Relaxed structures: Li2I3

In Li2I3, every I atom was replaced by Cl or Br. Each began in the structure of Li2I3, and the atoms and the lattice relaxed within its symmetry.

Li2Cl3 (R-3c), unstable to distortion according to a learned potential, relaxed in PBEsol (GPAW):
{"group": "R-3c", "cell": {"a": 6.424, "c": 15.517}, "sites": [["Cl", "18e", 0, 0.3207, 0.25], ["Li", "12c", 0, 0, 0.1511]]}

Li2Br3 (R-3c), unstable to distortion according to a learned potential, relaxed in PBEsol (GPAW):
{"group": "R-3c", "cell": {"a": 6.855, "c": 16.569}, "sites": [["Br", "18e", 0, 0.3241, 0.25], ["Li", "12c", 0, 0, 0.1537]]}

Li2Br3 (R-3c), held on the lattice of Li2I3, relaxed in PBEsol (GPAW):
{"group": "R-3c", "cell": {"a": 7.41, "c": 18.152}, "sites": [["Br", "18e", 0, 0.3167, 0.75], ["Li", "12c", 0, 0, 0.1471]]}
